Relaxed structures: GeNO2

One point defect at a time was put into GeNO2: O vacancy (site 1 of 4); Ge vacancy (site 1 of 2). The perfect cell has 32 atoms. Its lattice was held, and the atoms relaxed.

GeNO2 (Pm), relaxed in r2SCAN+D3(BJ) (VASP):
{"group": "Pm", "cell": {"a": 4.923, "b": 2.98, "c": 8.0, "beta": 105.26}, "sites": [["Ge", "1a", 0.0059, 0, 0.0181], ["Ge", "1a", 0.3974, 0, 0.7637], ["N", "1a", 0.6445, 0, 0.3676], ["N", "1a", 0.8747, 0, 0.4265], ["O", "1a", 0.0698, 0, 0.8119], ["O", "1a", 0.6368, 0, 0.9705], ["O", "1b", 0.1288, 0.5, 0.1305], ["O", "1b", 0.4317, 0.5, 0.6531]]}

A neutral Ge vacancy (site 1 of 2) in GeNO2 (Pm), 32-atom cell, spin-polarized, relaxed in rVV10 (our DFT code):
31
Lattice="4.9758 6.0364 0.0027 4.9758 -6.0364 0.0027 -2.8068 0 -7.7599" pbc="T T T"
O 4.026 -2.972 -7.559
O 4.026 2.972 -7.559
O 3.772 0 -7.511
O 1.08 0 -6.477
O 6.447 0 -6.55
O 1.513 -2.873 -6.154
Ge -0.687 0 -6.172
O 1.513 2.873 -6.154
Ge 4.704 0 -6.008
Ge 4.723 -3.05 -5.903
Ge 4.723 3.05 -5.903
O 4.029 -4.548 -5.182
O 4.029 4.548 -5.182
O 4.381 -1.5 -5.052
O 4.381 1.5 -5.052
N 1.488 0 -3.452
N 6.657 0 -3.345
N 1.65 -2.949 -3.092
N 1.65 2.949 -3.092
N 2.719 -3.089 -2.851
N 2.467 0 -2.942
N 2.719 3.089 -2.851
N 7.592 0 -2.756
O 4.61 -1.582 -1.041
O 4.61 1.582 -1.041
O 4.657 -4.699 -0.633
O 4.657 4.699 -0.633
Ge 4.86 0 -0.205
O 1.469 0 -0.147
Ge 5.057 -3.027 -0.032
Ge 5.057 3.027 -0.032
